WIr2Co (Amm2)

WIr2Co was built from WIr2Co (Cmcm) by relaxing it anew from a structure of space group Amm2.

How was it computed?
The geometry is from r2SCAN (VASP, 450 eV cutoff) under symmetry constraints. Values from PBEsol (VASP) and the machine-learned potential MACE-MPA-0 follow a separate relaxation.

Computing times, on virtual CPUs of a shared AMD EPYC server
Method | k-points | One run
r2SCAN (VASP) | 9×9×9 | not given
r2SCAN (GPAW) | 9×9×9 | 12 min on 8 CPUs
PBEsol (VASP) | 9×9×9 | not given
MACE-MPA-0 | n/a | under 1 s on 1 CPU
PBEsol+DMFT (w2dynamics) | 8×8×8 | not given
One run is the wall time to compute the 8-atom cell from scratch, at fixed geometry with those k-points, plus any analysis of its bands, orbitals and charges, which differs between methods. DMFT's k-points and times are for primitive cells, which can have fewer atoms, and one run covers its bands and all the iterations of its loop.

r2SCAN tends to overstate a metal's moments. Bulk WIr2Co (Amm2) was computed with parallel spins. At its relaxed geometry under PBEsol, one antiparallel start ends within 15 meV per magnetic atom, so the true order is left open. That test may not hold for r2SCAN, which finds much larger moments.

Where are the atoms?
The crystal is orthorhombic (Amm2). Its primitive cell in extended XYZ format, in Å:
8
Lattice="4.3209 0 0 0 2.7204 4.688 0 -2.7204 4.688" pbc="T T T"
Co 0 -1.354 7.042
Co 0 1.354 7.042
W 0 0 9.367
W 2.16 0 6.27
Ir 0 0 4.709
Ir 2.16 0 1.549
Ir 2.16 -1.362 3.839
Ir 2.16 1.362 3.839

What is known of its stability?
At 0 K, MACE-MPA-0 finds no imaginary vibration in a supercell of 64 atoms.

What does the calculation predict?
Property | Method and value
Formation energy (eV/atom) | r2SCAN gives −0.241, PBEsol gives −0.276, MACE-MPA-0 gives −0.254
Spin moment per atom (μB) | r2SCAN gives 0.32, PBEsol gives 0.11
Volume per atom (Å³) | r2SCAN gives 13.78, PBEsol gives 13.44, MACE-MPA-0 gives 13.82
Bulk modulus (GPa) | MACE-MPA-0 gives 360

It has no band gap in r2SCAN, and the states at the Fermi level are mainly Ir d and Co d. Dynamical mean-field theory (PBEsol+DMFT in w2dynamics; U = 7.3 eV and J = 0.88 eV on Co d) describes the paramagnet at 600 K. Such results depend on U and J. The paramagnet is a Fermi liquid. It has a mass enhancement of 1.4 and no large unscreened d moment.